Computed properties of SnHgS2 (C2)

The starting structure is a calculated one from the Alexandria database (agm003138896).

The geometry is from PBEsol (VASP, 450 eV cutoff) under symmetry constraints. Single-point runs followed with the hybrid HSE06 (our DFT code). Values from r2SCAN (GPAW) and TM (VASP) follow a separate relaxation.

Computing times, on virtual CPUs of a shared AMD EPYC server
Method | k-points | One run
PBEsol (VASP) | 9×9×5 | not given
r2SCAN (GPAW) | 9×9×5 | 2.7 min on 4 CPUs
TM (VASP) | 9×9×5 | not given
B1WC (VASP) | 5×5×3 | not given
HSE06 (our DFT code) | 5×5×3 | not given
RPA@r2SCAN (VASP) | n/a | not given
One run is the wall time to compute the 4-atom cell from scratch, at fixed geometry with those k-points, plus any analysis of its bands, orbitals and charges, which differs between methods. Semilocal runs correct the energies, forces and stresses of HSE06 (our DFT code) for a coarse k-mesh, and a single run's time leaves them out. The RPA's time for a cell covers about twenty starts of its program, on the primitive cell and several k-meshes, which count as one run.

Spin-orbit coupling is left out of the properties listed below, though the crystal holds Hg. The formation energy's elemental references include the S8 molecule. TM is Tao and Mo's meta-GGA, which comes from an expansion of the density matrix. TM typically makes a semiconductor's gap 1.0 eV too narrow. The HSE06 k-mesh is coarse, which can put its gap about 0.1 eV off.

The crystal is monoclinic (C2). Its primitive cell in fractional coordinates:
a, b, c = 4.046, 4.046, 6.508 Å; α, β, γ = 101.22°, 101.22°, 66.26°
S 0.0745 0.3648 0.7503
S 0.6352 0.9255 0.2497
Sn 0.4386 0.5614 0.5
Hg 0.9947 0.0053 0

Sn has 6 S at 2.67 to 3.23 Å; Hg has 4 S at 2.52 to 2.71 Å.

Property | Method and value
Band gap (eV) | PBEsol gives 0.03, HSE06 gives 0.56, r2SCAN gives 0.76, TM gives 0.00
Formation energy (eV/atom) | PBEsol gives −0.265, r2SCAN gives −0.307, TM gives −0.290
Volume per atom (Å³) | PBEsol gives 23.71, r2SCAN gives 25.39, TM gives 23.20
Bulk modulus (GPa) | PBEsol gives 37
Harmonic-mean hole mass (m_e) | HSE06 gives 0.38, r2SCAN gives 0.58
Shear modulus (GPa) | PBEsol gives 16
Debye temperature from elasticity (K) | PBEsol gives 180
Highest TO phonon at Γ (cm⁻¹) | PBEsol gives 241

The machine-learned potential MACE-MPA-0 has no result, as it relaxes the parent to another structure.

At 0 K, PBEsol finds no imaginary vibration at the zone centre. The RPA's numerical error is about 5 meV per atom in a crystal with a clear gap and 15 in one without, or at times three times that, so it doesn't resolve smaller differences. In RPA@r2SCAN (VASP), at the PBEsol geometry and so with some strain energy, this crystal's formation energy from the elements is −0.324 eV/atom.